Computed properties of DyCsSe2 (R-3m)

This crystal was built from DyTlSe2 (R-3m) by replacing Tl by Cs.

How was it computed?
PBEsol: plane-wave DFT (our DFT code), gave the structure
HSE06: hybrid DFT (our DFT code), at the PBEsol geometry
AM05+U: plane-wave DFT (VASP; U = 6 eV on Dy f), at the PBEsol geometry

Computing times, on virtual CPUs of a shared AMD EPYC server
Method | k-points | One run
PBEsol (our DFT code) | 10×10×10 | 2 min on 2 CPUs
AM05+U (VASP) | 10×10×10 | not given
HISS (our DFT code) | 5×5×5 | 4.3 min on 4 CPUs
HSE06 (our DFT code) | 8×8×8 | 5 min on 12 CPUs
One run is the wall time to compute the 4-atom cell from scratch, at fixed geometry with those k-points, plus any analysis of its bands, orbitals and charges, which differs between methods.

PBEsol: Without U the 4f levels lie too near the Fermi level. HSE06: An open 4f shell can settle in one of several states, which need not be the lowest. AM05+U: An open 4f shell can settle in one of several states. HSE06 tends to make a metal's bands too wide and its moments too large, so a GGA is often nearer to measurement. The density of states is a broadened average over interpolated bands, and can be 20% or more from the value at the Fermi level itself. Bulk DyCsSe2 was computed with parallel spins. At its relaxed geometry under PBEsol, the lower of two antiparallel starts ends within 15 meV per magnetic atom, so the true order is left open. A review of the runs doubts the spin moment per atom, band gap and density of states from AM05+U (VASP), as the run may have ended in a false, metastable or unconverged electronic or spin state.

Where are the atoms?
The crystal is trigonal (R-3m). Its primitive cell in fractional coordinates:
a, b, c = 4.194, 4.194, 8.572 Å; α, β, γ = 104.16°, 104.16°, 60°
Se 0.2289 0.2289 0.6866
Se 0.7711 0.7711 0.3134
Dy 0.5 0.5 0.5
Cs 0 0 0

What is known of its stability?
At 0 K, the machine-learned potential MACE-MPA-0 finds no imaginary vibration in a supercell of 16 atoms.

What does the calculation predict?
Property | Method and value
Formation energy (eV/atom) | PBEsol gives −1.701
Spin moment per atom (μB) | PBEsol gives 1.25, HSE06 gives 1.25, AM05+U gives 1.24
Volume per atom (Å³) | PBEsol gives 31.31
Density of states at E_F (states/eV per atom) | PBEsol gives 1.51, HSE06 gives 0.73, AM05+U gives 1.29

It has no band gap in PBEsol, and the states at the Fermi level are mainly Dy f. It has none in HSE06 either. All-electron PBEsol in the program FLEUR disagrees on the density of states at E_F, giving 4.04 states/eV per atom.